Relaxed structures: AlAs

Films of AlAs with (11-20) faces were cut to different thicknesses. Each has the bulk's composition, and bare surfaces. The in-plane lattice was held at the bulk's, and all atoms relaxed.

The (11-20) surface of AlAs (P63mc), 4.0 Å film, relaxed in PBE (GPAW):
8
Lattice="6.6507 0 0 0 7.0099 0 0 0 15.0224" pbc="T T F"
As 4.282 1.115 6.284
As 0.957 5.894 6.284
Al 6.525 0.856 7.209
Al 3.199 6.154 7.209
Al 3.199 2.649 7.814
Al 6.525 4.361 7.814
As 0.957 2.39 8.739
As 4.282 4.62 8.739

The (11-20) surface of AlAs (P63mc), 6.1 Å film, relaxed in PBE (GPAW):
12
Lattice="6.6507 0 0 0 7.0099 0 0 0 17.0449" pbc="T T F"
As 4.19 1.315 6.286
As 0.864 5.695 6.286
Al 6.486 0.794 6.914
Al 3.16 6.216 6.914
Al 3.485 2.223 8.522
As 0.933 2.353 8.522
As 4.258 4.656 8.522
Al 0.16 4.787 8.522
Al 6.486 0.794 10.131
Al 3.16 6.216 10.131
As 4.19 1.315 10.759
As 0.864 5.695 10.759

The (11-20) surface of AlAs (P63mc), 8.1 Å film, relaxed in PBE (GPAW):
16
Lattice="6.6507 0 0 0 7.0099 0 0 0 19.0673" pbc="T T F"
As 4.178 1.276 6.282
As 0.853 5.734 6.282
Al 6.439 0.773 7.027
Al 3.114 6.237 7.027
Al 3.433 2.282 8.419
Al 0.108 4.728 8.419
As 0.913 2.352 8.542
As 4.238 4.658 8.542
As 4.238 1.153 10.525
As 0.913 5.857 10.525
Al 0.108 1.223 10.649
Al 3.433 5.787 10.649
Al 3.114 2.732 12.04
Al 6.439 4.278 12.04
As 0.853 2.229 12.786
As 4.178 4.78 12.786

The (11-20) surface of AlAs (P63mc), 10.1 Å film, relaxed in PBE (GPAW):
20
Lattice="6.6507 0 0 0 7.0099 0 0 0 21.0897" pbc="T T F"
As 4.157 1.286 6.298
As 0.831 5.724 6.298
Al 6.42 0.769 7.012
Al 3.095 6.24 7.012
Al 3.414 2.28 8.447
Al 0.089 4.73 8.447
As 0.901 2.362 8.505
As 4.226 4.648 8.505
Al 0.077 1.186 10.545
As 4.219 1.177 10.545
As 0.894 5.833 10.545
Al 3.403 5.824 10.545
Al 3.414 2.28 12.643
As 0.901 2.362 12.585
As 4.226 4.648 12.585
Al 0.089 4.73 12.643
Al 6.42 0.769 14.078
Al 3.095 6.24 14.078
As 4.157 1.286 14.792
As 0.831 5.724 14.792
